Relaxed structures: KCuO

In KCuO, every Cu atom was replaced by Li or Ag. Each began in the structure of KCuO, and the atoms and the lattice relaxed within its symmetry.

KCuO (I4/mmm), relaxed in PBEsol (VASP):
{"group": "I4/mmm", "cell": {"a": 9.213, "c": 5.473}, "sites": [["Cu", "8h", 0.1391, 0.1391, 0.5], ["K", "8i", 0, 0.3097, 0], ["O", "8j", 0, 0.2795, 0.5]]}

KLiO (I4/mmm), relaxed in PBEsol (VASP):
{"group": "I4/mmm", "cell": {"a": 9.388, "c": 5.307}, "sites": [["K", "8i", 0, 0.3256, 0], ["Li", "8h", 0.142, 0.142, 0.5], ["O", "8j", 0, 0.2682, 0.5]]}

KAgO (I4/mmm), relaxed in PBEsol (VASP):
{"group": "I4/mmm", "cell": {"a": 9.76, "c": 5.447}, "sites": [["Ag", "8h", 0.1482, 0.1482, 0.5], ["K", "8i", 0, 0.3197, 0], ["O", "8j", 0, 0.2948, 0.5]]}
